Relaxed structures from a DFT study of N on O's site in BaTiO3 (P4mm)

They can include metastable forms and reference structures, such as a clean host or a free molecule. Learned potentials proposed many of the starting structures, and made any amorphous part.

A periodic cell (Ba12NO35Ti12, charge +1), relaxed in DD-RSH-CAM:
60
Lattice="-3.972 -7.944 -4.1134 3.972 -7.944 4.1134 -7.944 3.972 4.1134" pbc="T T T"
Ti -6.204 -5.969 -2.114
O -2.005 -11.913 -1.999
O -3.98 -9.917 -1.992
N -2.123 -7.784 -2.019
O -3.291 -6.868 -2.009
O -7.974 -5.92 -2.008
O -2.051 -3.984 -2.02
O -5.99 -7.928 -1.949
Ba -7.955 -3.961 -0.053
Ba -0.046 -7.901 -0.049
Ba -3.942 -3.963 -0.016
Ba -3.994 -8.01 0.1
O -9.971 -5.988 0.104
O -5.944 -5.94 0.084
O -5.904 -1.985 0.116
O -1.945 -13.922 0.215
O -1.971 -9.964 0.185
O -5.961 -9.915 0.184
O -1.934 -5.883 0.223
O -1.99 -1.971 0.186
Ti -9.693 -1.861 1.806
Ti -5.954 -5.96 1.907
Ti -9.977 -5.943 1.904
Ti -5.892 -2.01 1.9
Ti -6.044 -10.007 1.992
Ti -2.016 -9.905 1.966
Ti -1.98 -5.894 1.967
Ti -1.98 -1.939 1.968
O -5.985 -11.876 2.129
O -3.89 -9.961 2.124
O -7.93 -9.907 2.127
O 0.041 -9.925 2.112
O -1.974 -7.956 2.121
O 1.982 -7.953 2.1
O -5.993 -7.82 2.093
O -3.992 -5.923 2.09
O -8.036 -5.843 2.07
O -5.951 -3.923 2.087
O -3.97 -1.976 2.123
O -7.852 -1.937 2.064
O -5.937 0.038 2.089
O -1.864 -12.027 2.153
O 0.025 -5.942 2.165
O -1.979 -3.957 2.157
Ba -7.991 -7.899 4.031
Ba -3.953 -7.882 3.988
O -5.87 -9.814 4.112
Ba -0.01 -7.936 4.052
Ba -3.999 -3.946 4.062
Ba -0.027 -3.935 4.093
Ba -7.958 0.03 4.09
Ba -3.995 -0.02 4.117
O -5.992 -5.925 4.226
O -2.006 -5.937 4.258
O -5.973 -1.964 4.291
Ti -2.115 -6.022 6.049
Ti -6.045 -5.896 6.004
Ti -6.019 -1.954 6.063
O -3.977 -5.982 6.19
Ba -4.015 -3.997 8.137

A periodic cell (Ba12NO35Ti12, charge +3, net moment 2 μB), relaxed in DD-RSH-CAM:
60
Lattice="-3.972 -7.944 -4.1134 3.972 -7.944 4.1134 -7.944 3.972 4.1134" pbc="T T T"
Ti -6.239 -5.943 -2.114
O -1.989 -11.938 -1.995
O -3.964 -9.929 -1.962
N -2.217 -7.869 -1.952
O -3.141 -7.055 -1.978
O -8.001 -5.927 -2.005
O -2.016 -3.894 -1.998
O -5.93 -7.92 -1.933
Ba -7.941 -3.936 -0.056
O -1.954 -5.877 0.04
Ba -3.995 -3.895 0.012
O -1.98 -9.951 0.107
O -5.967 -5.943 0.103
O -5.92 -1.953 0.134
O -1.955 -13.933 0.228
O -5.987 -9.941 0.2
Ba -4.121 -8.031 0.226
O -9.954 -5.95 0.214
O -1.978 -1.93 0.182
Ti -2.013 -9.888 1.915
Ti -6.037 -5.944 1.921
Ti -2.026 -5.86 1.852
Ti -5.85 -1.971 1.915
Ti -1.949 -1.89 1.95
Ti -6.071 -10.012 1.987
O -1.968 -7.969 2.041
Ti -9.957 -6.162 1.987
O -3.929 -5.927 2.039
Ti -9.619 -1.649 1.954
O -1.879 -12.022 2.144
O -3.89 -9.96 2.117
O -7.934 -9.917 2.14
O 0.048 -9.913 2.076
O 1.974 -7.931 2.071
O -5.989 -7.844 2.119
O 0.03 -5.951 2.084
O -7.987 -5.889 2.109
O -1.971 -3.987 2.082
O -5.96 -3.919 2.083
O -3.964 -1.962 2.103
O -7.888 -1.928 2.105
O -5.955 0.041 2.106
O -5.981 -11.878 2.154
Ba -3.925 -7.869 3.947
Ba -0.042 -7.917 4.025
Ba -3.976 -3.962 4.013
Ba -7.972 -7.929 4.055
Ba -7.941 -3.952 4.094
Ba -0.069 -3.971 4.09
Ba -3.993 -0.027 4.094
Ba -7.928 0.075 4.123
O -5.969 -5.912 4.212
O -5.906 -9.827 4.303
O -2.008 -5.94 4.254
O -5.956 -1.968 4.261
Ti -2.112 -6.006 6.025
Ti -6.03 -5.868 5.983
Ti -6.03 -2.028 6.025
O -3.981 -5.949 6.196
Ba -4.057 -4.003 8.055

A periodic cell (Ba12NO35Ti12, charge +4, atomic moments summing to 0.8 μB), relaxed in r2SCAN:
60
Lattice="-3.972 -7.944 -4.1134 3.972 -7.944 4.1134 -7.944 3.972 4.1134" pbc="T T T"
Ti -5.996 -5.895 -2.203
O -7.903 -5.976 -2.071
Ti -2.053 -5.733 -2.091
O -5.913 -7.982 -2.009
O -3.913 -6.025 -1.981
O -2.004 -3.933 -2.029
O -3.448 -9.604 -1.756
N -2.362 -9.085 -0.982
Ba -7.933 -3.934 -0.102
O -2.071 -9.904 0.008
Ba 0 -7.925 0.036
Ba -4.003 -3.927 -0.016
O -5.992 -1.976 0.031
O -1.954 -13.894 0.061
O -5.937 -9.925 0.07
O -1.977 -5.963 0.075
O -5.993 -5.885 0.133
O -1.908 -1.978 0.145
Ba -4.177 -7.747 0.171
Ti -9.649 -6.297 1.636
Ti -6.001 -9.893 1.928
Ti -1.975 -5.891 1.963
Ti -5.933 -5.834 1.977
Ti -2.162 -1.939 1.968
O -1.955 -11.918 2.051
O -3.945 -9.922 2.089
O 0.002 -9.901 2.093
O -5.989 -7.962 2.131
O -1.986 -7.951 2.085
O 1.996 -7.937 2.083
O 0.042 -5.965 2.059
O -7.928 -5.913 2.058
O -3.962 -5.899 2.108
O -5.971 -3.955 2.101
O -1.877 -3.948 2.088
O -7.984 -2.066 2.128
O -3.972 -2 2.051
Ti -6.086 -1.935 2.087
O -5.993 -0.074 2.072
Ti -2.028 -9.844 2.28
Ba -3.891 -0.045 3.968
O -5.921 1.984 4.024
Ba -7.938 -7.95 4.094
Ba -4.014 -7.89 4.08
Ba -0.006 -7.902 4.101
Ba -3.957 -3.971 4.071
Ba -0.014 -3.978 4.113
O -5.957 -2.007 4.142
Ba -7.991 0.01 4.055
O -1.972 -5.962 4.16
O -5.988 -5.919 4.211
O -5.96 -10.008 4.318
Ti -5.99 -5.89 6.041
Ti -2.032 -5.893 6.015
Ti -5.971 -2.07 6.045
O -5.924 -0.076 6.122
O -3.974 -5.957 6.17
O -1.972 -3.994 6.167
O -3.963 -2.007 6.176
Ba -3.991 -3.946 8.184
